YCdPb (F-43m)

YCdPb was derived from YAuPb (F-43m) by replacing Au by Cd.

We optimised the atoms and lattice with plane-wave PBEsol in VASP, keeping the symmetry. For comparison we relaxed it with the machine-learned potential PET-OMAD-S and LDA (GPAW).

Computing times, on virtual CPUs of a shared Intel Xeon server
Method | k-points | One run
PBEsol (VASP) | 10×10×10 | not given
LDA (GPAW) | 10×10×10 | 55 s on 2 CPUs
PET-OMAD-S | n/a | under 1 s on 1 CPU
One run is the wall time to compute the 3-atom cell from scratch, at fixed geometry with those k-points, plus any analysis of its bands, orbitals and charges, which differs between methods.

The Fermi velocity is from interpolated bands, which at times puts it 10 to 20% too low. The density of states is a broadened average over interpolated bands, and can be 20% or more from the value at the Fermi level itself.

Cubic, F-43m (No. 216), with a = 6.942 Å
Y 4b (0, 0, 1/2)
Cd 4d (1/4, 1/4, 3/4)
Pb 4a (0, 0, 0)

Formation energy (eV/atom): PBEsol gives −0.177, PET-OMAD-S gives −0.219, LDA gives −0.241
Volume per atom (Å³): PBEsol gives 27.87, PET-OMAD-S gives 27.89, LDA gives 26.60
Bulk modulus (GPa): PBEsol gives 51, LDA gives 58
Density of states at E_F (states/eV per atom): PBEsol gives 0.64, LDA gives 0.63
Shear modulus (GPa): PBEsol gives 7, LDA gives 9
Debye temperature from elasticity (K): PBEsol gives 103, LDA gives 116
Highest phonon at Γ (cm⁻¹): PBEsol gives 152, PET-OMAD-S gives 148, LDA gives 159
Mean Fermi velocity (10⁵ m/s): PBEsol gives 5.2, LDA gives 5.3

It has no band gap in PBEsol.

At 0 K, PBEsol finds a vibration that is very soft or unstable, though LDA finds no imaginary vibration at the zone centre.